Relaxed structures: NaLaZr2O6

In NaLaZr2O6, every Zr atom was replaced by Ti, Sn or Hf. Each began in the structure of NaLaZr2O6, and the atoms and the lattice relaxed within its symmetry.

NaLaTi2O6 (P4/mmm), held on the lattice of NaLaZr2O6, relaxed in PBEsol (VASP):
{"group": "P4/mmm", "cell": {"a": 4.068, "c": 8.31}, "sites": [["La", "1a", 0, 0, 0], ["Na", "1b", 0, 0, 0.5], ["O", "1c", 0.5, 0.5, 0], ["O", "1d", 0.5, 0.5, 0.5], ["O", "4i", 0, 0.5, 0.2263], ["Ti", "2h", 0.5, 0.5, 0.255]]}
